Relaxed structures: WMo2Se2Te4

In WMo2Se2Te4, every W atom was replaced by Nb or Ta. Each began in the structure of WMo2Se2Te4, and the atoms and the lattice relaxed within its symmetry.

WMo2Se2Te4 (P3m1), relaxed in r2SCAN+rVV10 (VASP):
{"group": "P3m1", "cell": {"a": 3.456, "c": 21.495}, "sites": [["Mo", "1a", 0, 0, 0.3473], ["Mo", "1b", "1/3", "2/3", 0.6821], ["Se", "1b", "1/3", "2/3", 0.0747], ["Se", "1b", "1/3", "2/3", 0.9243], ["Te", "1a", 0, 0, 0.5969], ["Te", "1a", 0, 0, 0.7673], ["Te", "1b", "1/3", "2/3", 0.2621], ["Te", "1b", "1/3", "2/3", 0.4325], ["W", "1a", 0, 0, 0.9995]]}

WMo2Se2Te4 (P3m1), relaxed in rev-vdW-DF2 (VASP):
{"group": "P3m1", "cell": {"a": 3.45, "c": 21.321}, "sites": [["Mo", "1a", 0, 0, 0.3481], ["Mo", "1b", "1/3", "2/3", 0.6818], ["Se", "1b", "1/3", "2/3", 0.0758], ["Se", "1b", "1/3", "2/3", 0.9223], ["Te", "1a", 0, 0, 0.5951], ["Te", "1a", 0, 0, 0.7684], ["Te", "1b", "1/3", "2/3", 0.2614], ["Te", "1b", "1/3", "2/3", 0.4348], ["W", "1a", 0, 0, 0.9991]]}

WMo2Se2Te4 (P3m1), relaxed in LDA (GPAW):
{"group": "P3m1", "cell": {"a": 3.384, "c": 20.951}, "sites": [["Mo", "1a", 0, 0, 0.3505], ["Mo", "1b", "1/3", "2/3", 0.6815], ["Se", "1b", "1/3", "2/3", 0.074], ["Se", "1b", "1/3", "2/3", 0.9198], ["Te", "1a", 0, 0, 0.5945], ["Te", "1a", 0, 0, 0.7685], ["Te", "1b", "1/3", "2/3", 0.2636], ["Te", "1b", "1/3", "2/3", 0.4375], ["W", "1a", 0, 0, 0.997]]}

WMo2Se2Te4 (P3m1), relaxed in BEEF-vdW (VASP):
{"group": "P3m1", "cell": {"a": 3.482, "c": 22.255}, "sites": [["Mo", "1a", 0, 0, 0.3482], ["Mo", "1b", "1/3", "2/3", 0.6807], ["Se", "1b", "1/3", "2/3", 0.0736], ["Se", "1b", "1/3", "2/3", 0.9266], ["Te", "1a", 0, 0, 0.5976], ["Te", "1a", 0, 0, 0.7637], ["Te", "1b", "1/3", "2/3", 0.2651], ["Te", "1b", "1/3", "2/3", 0.4312], ["W", "1a", 0, 0, 0.0001]]}

WMo2Se2Te4 (P3m1), relaxed in vdW-DF-cx (SIESTA):
{"group": "P3m1", "cell": {"a": 3.456, "c": 21.15}, "sites": [["Mo", "1a", 0, 0, 0.349], ["Mo", "1b", "1/3", "2/3", 0.682], ["Se", "1b", "1/3", "2/3", 0.0758], ["Se", "1b", "1/3", "2/3", 0.92], ["Te", "1a", 0, 0, 0.594], ["Te", "1a", 0, 0, 0.7699], ["Te", "1b", "1/3", "2/3", 0.2612], ["Te", "1b", "1/3", "2/3", 0.4371], ["W", "1a", 0, 0, 0.9979]]}

NbMo2Se2Te4 (P3m1), relaxed in rev-vdW-DF2 (VASP):
{"group": "P3m1", "cell": {"a": 3.505, "c": 20.988}, "sites": [["Mo", "1a", 0, 0, 0.3479], ["Mo", "1b", "1/3", "2/3", 0.6812], ["Nb", "1a", 0, 0, 0.9998], ["Se", "1b", "1/3", "2/3", 0.079], ["Se", "1b", "1/3", "2/3", 0.9204], ["Te", "1a", 0, 0, 0.5944], ["Te", "1a", 0, 0, 0.7684], ["Te", "1b", "1/3", "2/3", 0.2609], ["Te", "1b", "1/3", "2/3", 0.4349]]}

NbMo2Se2Te4 (P3m1), relaxed in LDA (GPAW):
{"group": "P3m1", "cell": {"a": 3.44, "c": 20.476}, "sites": [["Mo", "1a", 0, 0, 0.3495], ["Mo", "1b", "1/3", "2/3", 0.6813], ["Nb", "1a", 0, 0, 0.9981], ["Se", "1b", "1/3", "2/3", 0.0781], ["Se", "1b", "1/3", "2/3", 0.9178], ["Te", "1a", 0, 0, 0.5937], ["Te", "1a", 0, 0, 0.7695], ["Te", "1b", "1/3", "2/3", 0.2616], ["Te", "1b", "1/3", "2/3", 0.4373]]}

NbMo2Se2Te4 (P3m1), relaxed in BEEF-vdW (VASP):
{"group": "P3m1", "cell": {"a": 3.538, "c": 21.919}, "sites": [["Mo", "1a", 0, 0, 0.3473], ["Mo", "1b", "1/3", "2/3", 0.6818], ["Nb", "1a", 0, 0, 0.9998], ["Se", "1b", "1/3", "2/3", 0.0759], ["Se", "1b", "1/3", "2/3", 0.9238], ["Te", "1a", 0, 0, 0.5984], ["Te", "1a", 0, 0, 0.7653], ["Te", "1b", "1/3", "2/3", 0.2638], ["Te", "1b", "1/3", "2/3", 0.4307]]}

NbMo2Se2Te4 (P3m1), relaxed in vdW-DF-cx (SIESTA):
{"group": "P3m1", "cell": {"a": 3.509, "c": 20.865}, "sites": [["Mo", "1a", 0, 0, 0.349], ["Mo", "1b", "1/3", "2/3", 0.6808], ["Nb", "1a", 0, 0, 0.9992], ["Se", "1b", "1/3", "2/3", 0.0792], ["Se", "1b", "1/3", "2/3", 0.9189], ["Te", "1a", 0, 0, 0.5928], ["Te", "1a", 0, 0, 0.7691], ["Te", "1b", "1/3", "2/3", 0.2608], ["Te", "1b", "1/3", "2/3", 0.437]]}

TaMo2Se2Te4 (P3m1), relaxed in rev-vdW-DF2 (VASP):
{"group": "P3m1", "cell": {"a": 3.502, "c": 21.089}, "sites": [["Mo", "1a", 0, 0, 0.3483], ["Mo", "1b", "1/3", "2/3", 0.6808], ["Se", "1b", "1/3", "2/3", 0.0787], ["Se", "1b", "1/3", "2/3", 0.9208], ["Ta", "1a", 0, 0, 0.9998], ["Te", "1a", 0, 0, 0.5943], ["Te", "1a", 0, 0, 0.7677], ["Te", "1b", "1/3", "2/3", 0.2616], ["Te", "1b", "1/3", "2/3", 0.4349]]}

TaMo2Se2Te4 (P3m1), relaxed in LDA (GPAW):
{"group": "P3m1", "cell": {"a": 3.436, "c": 20.607}, "sites": [["Mo", "1a", 0, 0, 0.3504], ["Mo", "1b", "1/3", "2/3", 0.6805], ["Se", "1b", "1/3", "2/3", 0.0776], ["Se", "1b", "1/3", "2/3", 0.918], ["Ta", "1a", 0, 0, 0.9979], ["Te", "1a", 0, 0, 0.5934], ["Te", "1a", 0, 0, 0.7682], ["Te", "1b", "1/3", "2/3", 0.263], ["Te", "1b", "1/3", "2/3", 0.4377]]}

TaMo2Se2Te4 (P3m1), relaxed in BEEF-vdW (VASP):
{"group": "P3m1", "cell": {"a": 3.534, "c": 22.02}, "sites": [["Mo", "1a", 0, 0, 0.3476], ["Mo", "1b", "1/3", "2/3", 0.6812], ["Se", "1b", "1/3", "2/3", 0.0757], ["Se", "1b", "1/3", "2/3", 0.9244], ["Ta", "1a", 0, 0, 0.0001], ["Te", "1a", 0, 0, 0.5981], ["Te", "1a", 0, 0, 0.7644], ["Te", "1b", "1/3", "2/3", 0.2645], ["Te", "1b", "1/3", "2/3", 0.4307]]}

TaMo2Se2Te4 (P3m1), relaxed in vdW-DF-cx (SIESTA):
{"group": "P3m1", "cell": {"a": 3.502, "c": 20.926}, "sites": [["Mo", "1a", 0, 0, 0.3487], ["Mo", "1b", "1/3", "2/3", 0.6811], ["Se", "1b", "1/3", "2/3", 0.0788], ["Se", "1b", "1/3", "2/3", 0.9193], ["Ta", "1a", 0, 0, 0.9991], ["Te", "1a", 0, 0, 0.5932], ["Te", "1a", 0, 0, 0.7693], ["Te", "1b", "1/3", "2/3", 0.2607], ["Te", "1b", "1/3", "2/3", 0.4367]]}
